RhPd8 (I4/mmm)

The starting structure is a calculated one from the Alexandria database (agm003300251).

How was it computed?
The geometry is from r2SCAN (our DFT code, 500 eV cutoff) under symmetry constraints. Single-point runs followed with the hybrid HSE06 (our DFT code). Values from PBEsol (our DFT code) and the machine-learned potential PET-OMat-S follow a separate relaxation.

Computing times, on virtual CPUs of a shared AMD EPYC server
Method | k-points | One run
r2SCAN (our DFT code) | 8×8×8 | 81 s on 1 CPU
r2SCAN (VASP) | 8×8×8 | not given
PBEsol (our DFT code) | 8×8×8 | 44 s on 1 CPU
r2SCAN+SOC (our DFT code) | 8×8×8 | 2.8 min on 2 CPUs
MVS (VASP) | 8×8×8 | not given
HSE06 (our DFT code) | 8×8×8 | 77 s on 12 CPUs
HSEsol (our DFT code) | 8×8×8 | 81 s on 12 CPUs
PET-OMat-S | n/a | under 1 s on 1 CPU
One run is the wall time to compute the 9-atom cell from scratch, at fixed geometry with those k-points, plus any analysis of its bands, orbitals and charges, which differs between methods.

HSE06 tends to make a metal's bands too wide and its moments too large, so a GGA is often nearer to measurement. The density of states is a broadened average over interpolated bands, and can be 20% or more from the value at the Fermi level itself.

Where are the atoms?
The crystal is tetragonal (I4/mmm). Its primitive cell in extended XYZ format, in Å:
9
Lattice="-4.1324 4.1324 1.9476 4.1324 -4.1324 1.9476 4.1324 4.1324 -1.9476" pbc="T T T"
Rh 0 0 0
Pd 2.765 2.765 0
Pd 1.367 1.367 1.948
Pd 1.367 -1.367 1.948
Pd -1.367 1.367 1.948
Pd 2.742 0 0
Pd 5.523 0 0
Pd 0 2.742 0
Pd 0 5.523 0

What does the calculation predict?
Formation energy (eV/atom): r2SCAN gives 0.043, PBEsol gives 0.041, PET-OMat-S gives 0.023
Volume per atom (Å³): r2SCAN gives 14.78, PBEsol gives 14.43, PET-OMat-S gives 15.19
Bulk modulus (GPa): PBEsol gives 214, PET-OMat-S gives 158
Density of states at E_F (states/eV per atom): r2SCAN gives 2.06, HSE06 gives 1.27, PBEsol gives 2.14
Shear modulus (GPa): PBEsol gives 63, PET-OMat-S gives 49
Debye temperature from elasticity (K): PBEsol gives 313, PET-OMat-S gives 277
Highest phonon at Γ (cm⁻¹): PBEsol gives 205, PET-OMat-S gives 186

It has no band gap in r2SCAN, and the states at the Fermi level are mainly Pd d. It has none in HSE06 or HSEsol either.

What is known of its stability?
At 0 K, PBEsol finds no imaginary vibration at the zone centre. In r2SCAN it is unstable against its elements.